Relaxed structures: Sc4CNO2

One point defect at a time was put into Sc4CNO2: C vacancy; O vacancy; Sc vacancy (next to 2 C, 2 N and 2 O). The perfect cell has 40 atoms. Its lattice was held, and the atoms relaxed.

Sc4CNO2 (I4/mmm), relaxed in PBEsol:
{"group": "I4/mmm", "cell": {"a": 4.486, "c": 8.91}, "sites": [["C", "2a", 0, 0, 0], ["N", "2b", 0, 0, 0.5], ["O", "4d", 0, 0.5, 0.25], ["Sc", "4c", 0, 0.5, 0], ["Sc", "4e", 0, 0, 0.2506]]}

Sc4CNO2 (I4/mmm), relaxed in r2SCAN+rVV10:
{"group": "I4/mmm", "cell": {"a": 4.511, "c": 8.953}, "sites": [["C", "2a", 0, 0, 0], ["N", "2b", 0, 0, 0.5], ["O", "4d", 0, 0.5, 0.25], ["Sc", "4c", 0, 0.5, 0], ["Sc", "4e", 0, 0, 0.2501]]}

A neutral C vacancy in Sc4CNO2 (I4/mmm), 40-atom cell, relaxed in r2SCAN:
{"group": "I4/m", "cell": {"a": 10.111, "c": 8.971}, "sites": [["C", "8h", 0.101, 0.6991, 0.5], ["N", "2b", 0, 0, 0.5], ["N", "8h", 0.0986, 0.7034, 0], ["O", "4d", 0, 0.5, 0.25], ["O", "16i", 0.0996, 0.1982, 0.2484], ["Sc", "4c", 0, 0.5, 0], ["Sc", "4e", 0, 0, 0.2632], ["Sc", "8h", 0.0999, 0.2011, 0.5], ["Sc", "8h", 0.1033, 0.2065, 0], ["Sc", "16i", 0.0994, 0.7008, 0.2491]]}

A neutral C vacancy in Sc4CNO2 (I4/mmm), 40-atom cell, relaxed in PBEsol:
{"group": "I4/m", "cell": {"a": 10.032, "c": 8.91}, "sites": [["C", "8h", 0.1011, 0.699, 0.5], ["N", "2b", 0, 0, 0.5], ["N", "8h", 0.0988, 0.7032, 0], ["O", "4d", 0, 0.5, 0.25], ["O", "16i", 0.0995, 0.1982, 0.2484], ["Sc", "4c", 0, 0.5, 0], ["Sc", "4e", 0, 0, 0.2632], ["Sc", "8h", 0.0999, 0.201, 0.5], ["Sc", "8h", 0.1032, 0.2063, 0], ["Sc", "16i", 0.0994, 0.7007, 0.2486]]}

A neutral C vacancy in Sc4CNO2 (I4/mmm), 40-atom cell, relaxed in r2SCAN+rVV10:
{"group": "I4/m", "cell": {"a": 10.088, "c": 8.953}, "sites": [["C", "8h", 0.101, 0.6991, 0.5], ["N", "2b", 0, 0, 0.5], ["N", "8h", 0.0987, 0.7034, 0], ["O", "4d", 0, 0.5, 0.25], ["O", "16i", 0.0996, 0.1983, 0.2484], ["Sc", "4c", 0, 0.5, 0], ["Sc", "4e", 0, 0, 0.2629], ["Sc", "8h", 0.0998, 0.2011, 0.5], ["Sc", "8h", 0.1032, 0.2063, 0], ["Sc", "16i", 0.0995, 0.7007, 0.249]]}

A neutral O vacancy in Sc4CNO2 (I4/mmm), 40-atom cell, relaxed in r2SCAN:
{"group": "I-4", "cell": {"a": 10.111, "c": 8.971}, "sites": [["C", "2c", 0, 0.5, 0.25], ["C", "8g", 0.1001, 0.1998, 0.7508], ["N", "2d", 0, 0.5, 0.75], ["N", "8g", 0.1003, 0.2002, 0.2501], ["O", "2b", 0, 0, 0.5], ["O", "8g", 0.0997, 0.7002, 0.5], ["O", "8g", 0.0999, 0.6987, 0.9999], ["Sc", "4e", 0, 0, 0.254], ["Sc", "4f", 0, 0.5, 0.0001], ["Sc", "8g", 0.0994, 0.7008, 0.2486], ["Sc", "8g", 0.0994, 0.2003, 0.5001], ["Sc", "8g", 0.0997, 0.7006, 0.7512], ["Sc", "8g", 0.1028, 0.205, 0.0013]]}

A neutral O vacancy in Sc4CNO2 (I4/mmm), 40-atom cell, relaxed in PBEsol:
{"group": "I-4", "cell": {"a": 10.032, "c": 8.91}, "sites": [["C", "2c", 0, 0.5, 0.25], ["C", "8g", 0.1001, 0.1998, 0.7508], ["N", "2d", 0, 0.5, 0.75], ["N", "8g", 0.1002, 0.2001, 0.25], ["O", "2b", 0, 0, 0.5], ["O", "8g", 0.0998, 0.6991, 0.9999], ["O", "8g", 0.0998, 0.7001, 0.5001], ["Sc", "4e", 0, 0, 0.2544], ["Sc", "4f", 0, 0.5, 0.5006], ["Sc", "8g", 0.0994, 0.7007, 0.2487], ["Sc", "8g", 0.0995, 0.2004, 0.4995], ["Sc", "8g", 0.0997, 0.7006, 0.7512], ["Sc", "8g", 0.1029, 0.2052, 0.0018]]}

A neutral O vacancy in Sc4CNO2 (I4/mmm), 40-atom cell, relaxed in r2SCAN+rVV10:
{"group": "I-4", "cell": {"a": 10.088, "c": 8.953}, "sites": [["C", "2c", 0, 0.5, 0.25], ["C", "8g", 0.1001, 0.1998, 0.7508], ["N", "2d", 0, 0.5, 0.75], ["N", "8g", 0.1003, 0.2002, 0.2501], ["O", "2b", 0, 0, 0.5], ["O", "8g", 0.0997, 0.7002, 0.5], ["O", "8g", 0.0998, 0.6988, 0.9999], ["Sc", "4e", 0, 0, 0.254], ["Sc", "4f", 0, 0.5, 0.5001], ["Sc", "8g", 0.0994, 0.7008, 0.2487], ["Sc", "8g", 0.0994, 0.2003, 0.5], ["Sc", "8g", 0.0997, 0.7006, 0.7512], ["Sc", "8g", 0.1028, 0.2049, 0.0014]]}

A neutral Sc vacancy (next to 2 C, 2 N and 2 O) in Sc4CNO2 (I4/mmm), 40-atom cell, relaxed in r2SCAN:
{"group": "C2/m", "cell": {"a": 14.299, "b": 8.971, "c": 10.111, "beta": 135.0}, "sites": [["C", "2c", 0, 0, 0.5], ["C", "4i", 0.1001, 0.5, 0.3], ["C", "4i", 0.208, 0, 0.1031], ["N", "2d", 0, 0.5, 0.5], ["N", "4i", 0.1078, 0, 0.3214], ["N", "4i", 0.1997, 0.5, 0.0985], ["O", "4g", 0, 0.2609, 0], ["O", "8j", 0.0977, 0.2478, 0.7994], ["O", "8j", 0.2022, 0.2518, 0.6047], ["Sc", "2b", 0, 0.5, 0], ["Sc", "4h", 0, 0.2504, 0.5], ["Sc", "4i", 0.0983, 0.5, 0.7995], ["Sc", "4i", 0.0994, 0, 0.8019], ["Sc", "4i", 0.202, 0, 0.6049], ["Sc", "4i", 0.2028, 0.5, 0.6021], ["Sc", "8j", 0.0979, 0.242, 0.2918], ["Sc", "8j", 0.1954, 0.2432, 0.0967]]}

A neutral Sc vacancy (next to 2 C, 2 N and 2 O) in Sc4CNO2 (I4/mmm), 40-atom cell, relaxed in PBEsol:
{"group": "C2/m", "cell": {"a": 14.187, "b": 8.91, "c": 10.032, "beta": 135.0}, "sites": [["C", "2c", 0, 0, 0.5], ["C", "4i", 0.1001, 0.5, 0.3], ["C", "4i", 0.2073, 0, 0.1027], ["N", "2d", 0, 0.5, 0.5], ["N", "4i", 0.1074, 0, 0.32], ["N", "4i", 0.1997, 0.5, 0.0985], ["O", "4g", 0, 0.2604, 0], ["O", "8j", 0.0981, 0.248, 0.7995], ["O", "8j", 0.2018, 0.2516, 0.604], ["Sc", "2b", 0, 0.5, 0], ["Sc", "4h", 0, 0.2513, 0.5], ["Sc", "4i", 0.0983, 0.5, 0.7992], ["Sc", "4i", 0.0993, 0, 0.8017], ["Sc", "4i", 0.2018, 0, 0.6046], ["Sc", "4i", 0.2026, 0.5, 0.6021], ["Sc", "8j", 0.098, 0.2416, 0.2922], ["Sc", "8j", 0.1958, 0.2451, 0.097]]}

A neutral Sc vacancy (next to 2 C, 2 N and 2 O) in Sc4CNO2 (I4/mmm), 40-atom cell, relaxed in r2SCAN+rVV10:
{"group": "C2/m", "cell": {"a": 14.266, "b": 8.953, "c": 10.088, "beta": 135.0}, "sites": [["C", "2c", 0, 0, 0.5], ["C", "4i", 0.1, 0.5, 0.3], ["C", "4i", 0.2076, 0, 0.103], ["N", "2d", 0, 0.5, 0.5], ["N", "4i", 0.1076, 0, 0.3209], ["N", "4i", 0.1997, 0.5, 0.0985], ["O", "4g", 0, 0.2607, 0], ["O", "8j", 0.0979, 0.2479, 0.7995], ["O", "8j", 0.202, 0.2517, 0.6044], ["Sc", "2b", 0, 0.5, 0], ["Sc", "4h", 0, 0.2505, 0.5], ["Sc", "4i", 0.0984, 0.5, 0.7995], ["Sc", "4i", 0.0993, 0, 0.8019], ["Sc", "4i", 0.202, 0, 0.6048], ["Sc", "4i", 0.2029, 0.5, 0.6023], ["Sc", "8j", 0.0979, 0.242, 0.2919], ["Sc", "8j", 0.1954, 0.2436, 0.0967]]}
